Relaxed structures: InGa3Se3S

In InGa3Se3S, one In atom in 4 was replaced by Al, Sn or Hg. All runs used one cell of 32 atoms, in which the atoms and the lattice relaxed.

InGa3Se3S (P3m1), relaxed in PBE+D3(BJ) (GPAW):
{"group": "P3m1", "cell": {"a": 3.796, "c": 15.927}, "sites": [["Ga", "1a", 0, 0, 0.5844], ["Ga", "1c", "2/3", "1/3", 0.0809], ["Ga", "1c", "2/3", "1/3", 0.9267], ["In", "1a", 0, 0, 0.4205], ["S", "1a", 0, 0, 0.1439], ["Se", "1a", 0, 0, 0.853], ["Se", "1b", "1/3", "2/3", 0.3319], ["Se", "1b", "1/3", "2/3", 0.6587]]}

Al substituting for In in InGa3Se3S (P3m1), 1 in 4, relaxed in PBE+D3(BJ) (GPAW):
{"group": "P3m1", "cell": {"a": 7.557, "c": 15.913}, "sites": [["Al", "1a", 0, 0, 0.5912], ["Ga", "1a", 0, 0, 0.4309], ["Ga", "1c", "2/3", "1/3", 0.073], ["Ga", "1c", "2/3", "1/3", 0.9188], ["Ga", "3d", 0.0015, 0.5007, 0.4132], ["Ga", "3d", 0.1667, 0.3334, 0.0732], ["Ga", "3d", 0.1669, 0.3337, 0.9189], ["In", "3d", 0.0078, 0.5039, 0.5765], ["S", "1a", 0, 0, 0.8555], ["S", "3d", 0.5001, 0.0003, 0.855], ["Se", "1a", 0, 0, 0.1473], ["Se", "1b", "1/3", "2/3", 0.3377], ["Se", "1b", "1/3", "2/3", 0.671], ["Se", "3d", 0.3242, 0.1621, 0.3446], ["Se", "3d", 0.3246, 0.1623, 0.6626], ["Se", "3d", 0.5002, 0.0004, 0.1475]]}

Sn substituting for In in InGa3Se3S (P3m1), 1 in 4, relaxed in PBE+D3(BJ) (GPAW):
{"group": "P3m1", "cell": {"a": 7.596, "c": 15.863}, "sites": [["Ga", "1a", 0, 0, 0.4096], ["Ga", "1c", "2/3", "1/3", 0.0745], ["Ga", "1c", "2/3", "1/3", 0.9196], ["Ga", "3d", 0.0045, 0.5023, 0.4144], ["Ga", "3d", 0.1663, 0.3327, 0.9187], ["Ga", "3d", 0.1665, 0.3329, 0.074], ["In", "3d", 0.0096, 0.5048, 0.5786], ["S", "1a", 0, 0, 0.8552], ["S", "3d", 0.5004, 0.0008, 0.8557], ["Se", "1a", 0, 0, 0.1484], ["Se", "1b", "1/3", "2/3", 0.338], ["Se", "1b", "1/3", "2/3", 0.6744], ["Se", "3d", 0.0003, 0.5002, 0.1482], ["Se", "3d", 0.3361, 0.168, 0.3409], ["Se", "3d", 0.3361, 0.1681, 0.6692], ["Sn", "1a", 0, 0, 0.5812]]}

Hg substituting for In in InGa3Se3S (P3m1), 1 in 4, relaxed in PBE+D3(BJ) (GPAW):
{"group": "P3m1", "cell": {"a": 7.574, "c": 15.805}, "sites": [["Ga", "1a", 0, 0, 0.4098], ["Ga", "1c", "2/3", "1/3", 0.0738], ["Ga", "1c", "2/3", "1/3", 0.9179], ["Ga", "3d", 0.1668, 0.3337, 0.9183], ["Ga", "3d", 0.1669, 0.3337, 0.0739], ["Ga", "3d", 0.5021, 0.0042, 0.4169], ["Hg", "1a", 0, 0, 0.5669], ["In", "3d", 0.504, 0.0079, 0.583], ["S", "1a", 0, 0, 0.8554], ["S", "3d", 0.0002, 0.5001, 0.8548], ["Se", "1a", 0, 0, 0.1478], ["Se", "1b", "1/3", "2/3", 0.3446], ["Se", "1b", "1/3", "2/3", 0.6675], ["Se", "3d", 0.0001, 0.5, 0.1482], ["Se", "3d", 0.3273, 0.1637, 0.6722], ["Se", "3d", 0.3376, 0.1688, 0.3382]]}
